Relaxed structures: Hg2MgO3

In Hg2MgO3, a fraction x of the Hg atoms was replaced by Cd. Every composition used one cell of 12 atoms with 4 of these sites, and the atoms and the lattice relaxed.

Hg2MgO3 (Cmc21), relaxed in r2SCAN (VASP):
{"group": "Cmc2_1", "cell": {"a": 10.691, "b": 6.236, "c": 5.586}, "sites": [["Hg", "8b", 0.161, 0.1722, 0.4949], ["Mg", "4a", 0, 0.3393, 0.015], ["O", "4a", 0, 0.3774, 0.364], ["O", "8b", 0.1502, 0.1804, 0.9175]]}

Hg2MgO3 (Cmc21), relaxed in PBEsol+D3(BJ) (SIESTA):
{"group": "Cmc2_1", "cell": {"a": 10.646, "b": 6.274, "c": 5.406}, "sites": [["Hg", "8b", 0.1609, 0.1727, 0.4896], ["Mg", "4a", 0, 0.3351, 0.0123], ["O", "4a", 0, 0.377, 0.3722], ["O", "8b", 0.1522, 0.1758, 0.9201]]}

CdHg3Mg2O6 (P1), relaxed in PBEsol (VASP):
12
Lattice="5.3096 -3.0841 0.001 5.3076 3.0807 0.0025 0.0019 0.0014 5.5809" pbc="T T T"
Hg 3.599 -2.007 0.03
O 3.672 1.949 0.471
O 6.909 2.026 0.47
O 5.371 -0.803 0.745
Mg 5.308 -1.005 2.701
Hg 3.596 2.009 2.792
Hg 7.006 2.019 2.79
O 3.693 -1.976 3.275
O 6.901 -1.971 3.33
O 5.303 0.76 3.559
Mg 5.316 0.996 5.517
Cd 7.039 -2.008 5.551

CdHg3Mg2O6 (P1), relaxed in PBEsol+D3(BJ) (SIESTA):
12
Lattice="5.3609 -3.0915 -0.0028 5.3751 3.1161 -0.0013 -0.0021 0.0015 5.3558" pbc="T T T"
Cd 7.132 -2.014 0.025
Hg 3.637 -2.005 0.08
O 3.712 1.984 0.41
O 7.001 2.055 0.407
O 5.431 -0.806 0.656
Mg 5.359 -1.009 2.609
Hg 3.611 2.034 2.741
Hg 7.088 2.043 2.738
O 3.724 -1.981 3.096
O 6.979 -1.976 3.149
O 5.358 0.797 3.354
Mg 5.375 1.032 5.308

CdHgMgO3 (Cc), relaxed in PBEsol (VASP):
{"group": "Cc", "cell": {"a": 10.607, "b": 6.121, "c": 5.551, "beta": 90.05}, "sites": [["Cd", "4a", 0.338, 0.3266, 0.9936], ["Hg", "4a", 0.162, 0.1757, 0.5043], ["Mg", "4a", 0.4997, 0.1624, 0.4868], ["O", "4a", 0.1549, 0.1845, 0.0841], ["O", "4a", 0.3507, 0.3278, 0.5937], ["O", "4a", 0.4947, 0.13, 0.1337]]}

CdHgMgO3 (Cc), relaxed in PBEsol+D3(BJ) (SIESTA):
{"group": "Cc", "cell": {"a": 10.726, "b": 6.157, "c": 5.344, "beta": 90.05}, "sites": [["Cd", "4a", 0.3368, 0.3259, 0.4962], ["Hg", "4a", 0.163, 0.1769, 0.9857], ["Mg", "4a", 0, 0.3355, 0.5095], ["O", "4a", 0.1553, 0.1827, 0.423], ["O", "4a", 0.3498, 0.3283, 0.9137], ["O", "4a", 0.495, 0.1321, 0.3758]]}

Cd3HgMg2O6 (P1), relaxed in PBEsol (VASP):
12
Lattice="5.2821 -3.0438 0.0014 5.287 3.0523 0.001 0.0013 -0.0004 5.5191" pbc="T T T"
Hg 3.578 -1.986 0.015
O 3.656 1.912 0.521
O 6.867 1.995 0.521
O 5.343 -0.794 0.741
Mg 5.287 -0.98 2.705
Cd 3.56 1.99 2.748
Cd 6.998 2 2.748
O 3.652 -1.963 3.209
O 6.905 -1.959 3.265
O 5.283 0.834 3.48
Mg 5.288 0.99 5.443
Cd 7.005 -1.991 5.484

Cd2MgO3 (Cmc21), relaxed in r2SCAN (VASP):
{"group": "Cmc2_1", "cell": {"a": 10.584, "b": 6.1, "c": 5.456}, "sites": [["Cd", "8b", 0.1626, 0.1726, 0.4994], ["Mg", "4a", 0, 0.3395, 0.9897], ["O", "4a", 0, 0.3649, 0.6309], ["O", "8b", 0.1528, 0.1798, 0.0884]]}
